Relaxed structures: Ba3As2P

In Ba3As2P, every P atom was replaced by N, Sb or Bi. Each began in the structure of Ba3As2P, and the atoms and the lattice relaxed within its symmetry.

Ba3As2P (P-62m), relaxed in PBEsol (VASP):
{"group": "P-62m", "cell": {"a": 8.535, "c": 6.433}, "sites": [["As", "4h", "1/3", "2/3", 0.1967], ["Ba", "3f", 0, 0.2983, 0], ["Ba", "3g", 0, 0.6465, 0.5], ["P", "2e", 0, 0, 0.3258]]}

Ba3As2P (P-62m), relaxed in rMS-RPBEl (VASP):
{"group": "P-62m", "cell": {"a": 8.72, "c": 6.585}, "sites": [["As", "4h", "1/3", "2/3", 0.1945], ["Ba", "3f", 0, 0.3021, 0], ["Ba", "3g", 0, 0.6493, 0.5], ["P", "2e", 0, 0, 0.3272]]}

Ba3As2P (P-62m), relaxed in AM05 (SIESTA):
{"group": "P-62m", "cell": {"a": 8.582, "c": 6.438}, "sites": [["As", "4h", "1/3", "2/3", 0.1991], ["Ba", "3f", 0, 0.3008, 0], ["Ba", "3g", 0, 0.6477, 0.5], ["P", "2e", 0, 0, 0.3239]]}

Ba3As2N (P-62m), unstable to distortion according to a learned potential, relaxed in PBEsol (VASP):
{"group": "P-62m", "cell": {"a": 8.091, "c": 6.234}, "sites": [["As", "4h", "1/3", "2/3", 0.2008], ["Ba", "3f", 0, 0.2765, 0], ["Ba", "3g", 0, 0.6822, 0.5], ["N", "2e", 0, 0, 0.3813]]}

Ba3As2N (P-62m), unstable to distortion according to a learned potential, relaxed in rMS-RPBEl (VASP):
{"group": "P-62m", "cell": {"a": 8.278, "c": 6.459}, "sites": [["As", "4h", "1/3", "2/3", 0.1969], ["Ba", "3f", 0, 0.2882, 0], ["Ba", "3g", 0, 0.6926, 0.5], ["N", "2e", 0, 0, 0.3756]]}

Ba3As2Sb (P-62m), relaxed in PBEsol (VASP):
{"group": "P-62m", "cell": {"a": 8.871, "c": 6.546}, "sites": [["As", "4h", "1/3", "2/3", 0.1969], ["Ba", "3f", 0, 0.3268, 0], ["Ba", "3g", 0, 0.6347, 0.5], ["Sb", "2e", 0, 0, 0.2844]]}

Ba3As2Sb (P-62m), relaxed in rMS-RPBEl (VASP):
{"group": "P-62m", "cell": {"a": 9.05, "c": 6.717}, "sites": [["As", "4h", "1/3", "2/3", 0.1936], ["Ba", "3f", 0, 0.3275, 0], ["Ba", "3g", 0, 0.6366, 0.5], ["Sb", "2e", 0, 0, 0.2874]]}

Ba3As2Bi (P-62m), relaxed in PBEsol (VASP):
{"group": "P-62m", "cell": {"a": 8.927, "c": 6.593}, "sites": [["As", "4h", "1/3", "2/3", 0.1965], ["Ba", "3f", 0, 0.3332, 0], ["Ba", "3g", 0, 0.6325, 0.5], ["Bi", "2e", 0, 0, 0.2752]]}

Ba3As2Bi (P-62m), relaxed in rMS-RPBEl (VASP):
{"group": "P-62m", "cell": {"a": 9.11, "c": 6.746}, "sites": [["As", "4h", "1/3", "2/3", 0.1934], ["Ba", "3f", 0, 0.3337, 0], ["Ba", "3g", 0, 0.6348, 0.5], ["Bi", "2e", 0, 0, 0.2774]]}

Ba3As2Bi (P-62m), relaxed in AM05 (SIESTA):
{"group": "P-62m", "cell": {"a": 8.941, "c": 6.631}, "sites": [["As", "4h", "1/3", "2/3", 0.1985], ["Ba", "3f", 0, 0.3336, 0], ["Ba", "3g", 0, 0.6333, 0.5], ["Bi", "2e", 0, 0, 0.2744]]}
